Relaxed structures: Mg3ZnF8

One point defect at a time was put into Mg3ZnF8: F vacancy (site 3 of 3); Zn-on-Mg antisite (site 1 of 2). The perfect cell has 24 atoms. Its lattice was held, and the atoms relaxed.

A neutral F vacancy (site 3 of 3) in Mg3ZnF8 (Cmmm), 24-atom cell, spin-polarized, relaxed in PBEsol (VASP):
{"group": "Imm2", "cell": {"a": 6.586, "b": 12.304, "c": 6.568}, "sites": [["F", "2a", 0, 0, 0.3031], ["F", "2a", 0, 0, 0.6975], ["F", "2b", 0, 0.5, 0.6916], ["F", "4d", 0, 0.248, 0.3083], ["F", "4d", 0, 0.2492, 0.6939], ["F", "8e", 0.1986, 0.3786, 0.0004], ["F", "8e", 0.1996, 0.122, 0.9987], ["Mg", "2a", 0, 0, 0], ["Mg", "2b", 0, 0.5, 0.9956], ["Mg", "4d", 0, 0.1232, 0.5016], ["Mg", "4d", 0, 0.3736, 0.5009], ["Zn", "4d", 0, 0.2501, 0.0016]]}

A neutral Zn-on-Mg antisite (site 1 of 2) in Mg3ZnF8 (Cmmm), 24-atom cell, relaxed in PBEsol (VASP):
24
Lattice="0 6.5682 0 -6.5862 0 0 3.2931 -3.2841 6.152" pbc="T T T"
F 0 2.018 0.005
Zn -3.293 3.284 0.003
F 0 4.551 0.005
Mg 0 3.284 1.55
F -5.299 0 1.572
Zn -3.293 0 1.551
F -1.287 0 1.572
F -4.602 3.284 1.574
F -1.985 3.284 1.574
F -3.293 -1.309 3.118
Mg 0 0 3.09
F -3.293 1.309 3.118
F 0 1.99 3.071
Mg -3.293 3.284 3.074
F 0 4.578 3.071
Mg -3.293 0 4.616
F -1.312 0 4.581
F 1.312 0 4.581
F -1.981 3.284 4.575
Mg 0 3.284 4.588
F 1.981 3.284 4.575
F 0 -2.003 6.112
F 0 2.003 6.112
Zn -3.293 3.284 6.136
